Relaxed structures from a DFT study of F on Te's site in GeTe (R3m)

They can include metastable forms and reference structures, such as a clean host or a free molecule. Learned potentials proposed many of the starting structures, and made any amorphous part.

A periodic cell (FGe25Te24, net moment 1 μB), relaxed in DD-RSH-CAM:
50
Lattice="0 0 -10.8076 10.4285 6.0209 -3.6025 0 -12.0418 -3.6025" pbc="T T T"
Te 8.289 -7.223 -16.496
Ge 8.441 -4.931 -14.357
F 9.685 -5.739 -13.319
Te 4.157 -2.367 -12.973
Te 0.002 -9.595 -12.91
Te 2.105 -5.993 -12.916
Te 6.236 -6.03 -12.919
Te 8.365 -2.389 -12.914
Te 6.26 1.23 -12.913
Te 4.098 -9.668 -12.827
Ge 0.005 -7.318 -10.857
Ge 4.168 -7.2 -10.863
Ge 8.328 -7.227 -10.866
Ge 4.156 0.016 -10.893
Ge 8.304 -0.03 -10.87
Ge 6.281 3.603 -10.892
Ge 2.083 -3.607 -10.841
Ge 6.271 -3.648 -10.824
Ge 10.4 -3.568 -10.819
Te 8.369 2.417 -9.361
Te 2.114 -8.43 -9.348
Te 6.311 -8.391 -9.336
Te 4.175 -4.793 -9.313
Te 8.334 -4.801 -9.285
Te 0.014 -4.747 -9.28
Te 2.091 -1.152 -9.343
Te 6.258 -1.187 -9.335
Ge 0.006 -2.573 -7.372
Ge 2.193 1.223 -7.381
Ge 2.103 -6.062 -7.268
Ge 6.242 -6.03 -7.265
Ge 4.176 -2.41 -7.25
Ge 6.291 1.177 -7.254
Ge 10.404 -6.029 -7.212
Ge 8.302 -2.402 -7.241
Te 2.109 -10.81 -5.676
Te 0.002 -7.245 -5.749
Te 4.185 -7.223 -5.7
Te 2.094 -3.62 -5.748
Te 6.235 -3.577 -5.739
Te 4.211 0.04 -5.749
Te 8.364 0.029 -5.705
Ge 4.162 -4.855 -3.663
Ge 6.269 -1.201 -3.682
Ge 8.317 2.442 -3.667
Ge 2.081 -8.452 -3.641
Ge 0.003 -4.772 -3.613
Ge 2.1 -1.224 -3.63
Ge 4.155 2.389 -3.622
Te 0.001 -2.383 -2.085

A periodic cell (FGe25Te24, charge -1), relaxed in DD-RSH-CAM:
50
Lattice="0 0 -10.8076 10.4285 6.0209 -3.6025 0 -12.0418 -3.6025" pbc="T T T"
Te 8.387 -7.195 -16.52
Ge 6.203 -8.458 -14.443
Ge 9.3 -4.726 -14.352
Ge 10.42 -1.137 -14.43
Te 0.023 -9.596 -13.032
Te 2.137 -6.008 -12.97
Te 4.193 -2.403 -12.954
Te 8.397 -2.411 -13.016
Te 6.312 -6.037 -12.874
Te 6.291 1.207 -12.932
Ge 4.399 -7.081 -11.073
Ge 1.596 -10.642 -10.855
Ge 4.128 0.04 -10.907
Ge 8.33 -0.035 -10.891
Ge 6.282 -3.684 -10.811
Ge 2.088 -3.556 -10.846
Ge 10.387 3.675 -10.61
Te 2.115 -8.393 -9.32
Te 0.045 -4.804 -9.327
Te 4.198 -4.811 -9.333
Te 8.363 -4.849 -9.313
Te 2.113 -1.163 -9.339
Te 6.263 -1.209 -9.349
Te 8.31 2.321 -9.298
Te 4.178 2.408 -9.325
F 10.343 4.965 -9.348
Ge 0.155 -9.466 -7.529
Ge 6.423 -5.952 -7.376
Ge 8.233 -2.355 -7.303
Ge 10.412 1.194 -7.289
Ge 2.071 -6.018 -7.242
Ge 4.197 -2.421 -7.222
Ge 6.187 1.144 -7.218
Ge 8.303 4.768 -7.215
Te 0.029 -7.258 -5.753
Te 4.215 -7.229 -5.704
Te 2.15 -3.656 -5.671
Te 6.288 -3.6 -5.75
Te 4.093 0.018 -5.705
Te 8.351 -0.009 -5.721
Te 6.282 3.603 -5.724
Ge 2.276 -8.336 -3.796
Ge 6.169 -1.132 -3.793
Ge 4.192 -4.85 -3.637
Ge 2.143 -1.266 -3.594
Ge 4.161 2.377 -3.635
Ge 8.381 2.491 -3.647
Te 0.011 -2.45 -2.082
Te 2.11 1.213 -2.127
Ge 0.007 -0.059 -0.068

A periodic cell (FGe25Te24, net moment 1 μB), relaxed in HSE06:
50
Lattice="0 0 -10.8076 10.4285 6.0209 -3.6025 0 -12.0418 -3.6025" pbc="T T T"
Ge 6.314 -8.378 -14.476
Ge 8.268 -4.742 -14.504
Ge 10.419 -1.19 -14.451
Ge 10.412 5.989 -14.385
Te 0.007 -9.655 -12.966
Te 2.081 -6.029 -12.962
Te 6.27 -5.992 -12.979
Te 4.115 -2.393 -12.983
Te 8.322 -2.385 -12.98
Te 4.094 -9.669 -12.864
Te 6.232 1.208 -12.92
Te 8.312 4.776 -12.897
Ge 2.218 -10.723 -11.008
Ge 8.313 0.021 -10.857
Ge 4.17 -7.177 -10.842
Ge 8.334 -7.222 -10.841
Ge 2.076 -3.651 -10.826
Ge 6.28 -3.626 -10.793
Ge 10.394 -3.611 -10.814
Ge 4.144 -0.006 -10.827
Te 2.129 -8.408 -9.396
Te 6.303 -8.396 -9.36
Te 0 -4.852 -9.365
Te 6.266 -1.188 -9.351
Te 10.427 -1.249 -9.391
Te 4.176 -4.813 -9.324
Te 8.337 -4.818 -9.297
Te 2.111 -1.242 -9.317
Te 8.328 2.415 -9.338
Ge 2.098 -6.021 -7.253
Ge 6.297 1.208 -7.261
Ge 4.129 -9.643 -7.209
Ge 6.277 -6.055 -7.212
Ge 4.155 -2.39 -7.223
Ge 8.339 -2.423 -7.207
Ge 10.398 1.23 -7.207
Ge 0.017 -2.289 -7.147
F 0.099 -0.8 -6.096
Te 4.182 0.032 -5.804
Te 2.087 -10.827 -5.708
Te 4.164 -7.235 -5.714
Te 6.35 -3.654 -5.653
Te 2.124 -3.62 -5.744
Te 8.34 -0.002 -5.73
Te 10.411 3.594 -5.703
Ge 2.068 -8.446 -3.67
Ge 4.127 -4.851 -3.646
Ge 2.084 -1.25 -3.613
Ge 6.23 -1.166 -3.649
Ge 8.318 2.395 -3.636

A periodic cell (FGe25Te24, net moment 1 μB), relaxed in DD-RSH-CAM:
50
Lattice="0 0 -10.8076 10.4285 6.0209 -3.6025 0 -12.0418 -3.6025" pbc="T T T"
Ge 8.202 -4.727 -14.585
Ge 6.252 -8.408 -14.494
Te 0.044 -9.652 -12.951
Te 6.286 -6.001 -12.962
Te 4.155 -2.393 -12.957
Te 8.342 -2.403 -12.954
Te 2.097 -6.027 -12.94
Te 6.266 1.212 -12.904
Te 8.324 4.771 -12.894
Ge 2.145 -10.749 -10.984
Ge 0.003 -7.223 -10.854
Ge 4.161 -7.184 -10.861
Ge 8.302 0.013 -10.867
Ge 2.073 -3.652 -10.846
Ge 6.294 -3.631 -10.818
Ge 10.423 -3.602 -10.842
Ge 4.15 0.005 -10.845
Ge 10.377 3.759 -10.751
F 10.3 5.233 -9.71
Te 2.138 -8.415 -9.35
Te 0.022 -4.855 -9.344
Te 4.206 -4.818 -9.306
Te 8.367 -4.819 -9.289
Te 2.122 -1.22 -9.305
Te 6.292 -1.203 -9.315
Te 8.323 2.399 -9.317
Te 4.106 2.355 -9.22
Ge 6.275 -6.062 -7.266
Ge 2.092 -6.01 -7.28
Ge 4.096 -2.363 -7.254
Ge 6.279 1.185 -7.259
Ge 8.342 4.81 -7.26
Ge 4.146 -9.638 -7.225
Ge 8.342 -2.413 -7.236
Ge 10.401 1.237 -7.223
Te 0.028 -7.266 -5.768
Te 4.177 0.025 -5.75
Te 4.191 -7.231 -5.709
Te 2.115 -3.598 -5.71
Te 6.328 -3.636 -5.676
Te 8.371 -0.011 -5.71
Te 6.322 3.645 -5.737
Ge 2.095 -8.454 -3.684
Ge 4.124 -4.836 -3.663
Ge 6.231 -1.167 -3.669
Ge 8.326 2.398 -3.662
Ge 2.105 -1.248 -3.616
Ge 10.408 6.004 -3.61
Te 0.013 -2.425 -2.078
Te 2.124 1.212 -2.071
